Relaxed structures: Os

A uniaxial stress strained pure Os along [11-20]. Positive strain is tensile. The atoms and the rest of the lattice relaxed, so that the only stress is the imposed one.

Os (P63/mmc), -2% uniaxial strain along [11-20], relaxed in PBEsol (VASP):
{"group": "Cmcm", "cell": {"a": 2.675, "b": 4.752, "c": 4.33}, "sites": [["Os", "4c", 0, 0.3342, 0.25]]}

Os (P63/mmc), -2% uniaxial strain along [11-20], relaxed in LDA (Quantum ESPRESSO):
{"group": "Cmcm", "cell": {"a": 2.661, "b": 4.726, "c": 4.308}, "sites": [["Os", "4c", 0, 0.3343, 0.25]]}

Os (P63/mmc), -1% uniaxial strain along [11-20], relaxed in PBEsol (VASP):
{"group": "Cmcm", "cell": {"a": 2.702, "b": 4.74, "c": 4.32}, "sites": [["Os", "4c", 0, 0.3338, 0.25]]}

Os (P63/mmc), -1% uniaxial strain along [11-20], relaxed in LDA (Quantum ESPRESSO):
{"group": "Cmcm", "cell": {"a": 2.688, "b": 4.715, "c": 4.299}, "sites": [["Os", "4c", 0, 0.3338, 0.25]]}

Os (P63/mmc), +1% uniaxial strain along [11-20], relaxed in PBEsol (VASP):
{"group": "Cmcm", "cell": {"a": 2.757, "b": 4.715, "c": 4.302}, "sites": [["Os", "4c", 0, 0.3328, 0.75]]}

Os (P63/mmc), +1% uniaxial strain along [11-20], relaxed in LDA (Quantum ESPRESSO):
{"group": "Cmcm", "cell": {"a": 2.742, "b": 4.691, "c": 4.281}, "sites": [["Os", "4c", 0, 0.3328, 0.75]]}

Os (P63/mmc), +2% uniaxial strain along [11-20], relaxed in PBEsol (VASP):
{"group": "Cmcm", "cell": {"a": 2.784, "b": 4.703, "c": 4.293}, "sites": [["Os", "4c", 0, 0.3323, 0.75]]}

Os (P63/mmc), +2% uniaxial strain along [11-20], relaxed in LDA (Quantum ESPRESSO):
{"group": "Cmcm", "cell": {"a": 2.769, "b": 4.679, "c": 4.272}, "sites": [["Os", "4c", 0, 0.3324, 0.75]]}

Os (P63/mmc), +2% uniaxial strain along [11-20], relaxed in r2SCAN (VASP):
{"group": "Cmcm", "cell": {"a": 2.794, "b": 4.72, "c": 4.305}, "sites": [["Os", "4c", 0, 0.3323, 0.75]]}

Os (P63/mmc), +2% uniaxial strain along [11-20], other dimensions held, relaxed in PBEsol (VASP):
{"group": "Cmcm", "cell": {"a": 2.784, "b": 4.728, "c": 4.311}, "sites": [["Os", "4c", 0, 0.3325, 0.75]]}

Os (P63/mmc), +2% uniaxial strain along [11-20], other dimensions held, relaxed in LDA (Quantum ESPRESSO):
{"group": "Cmcm", "cell": {"a": 2.769, "b": 4.703, "c": 4.29}, "sites": [["Os", "4c", 0, 0.3326, 0.75]]}
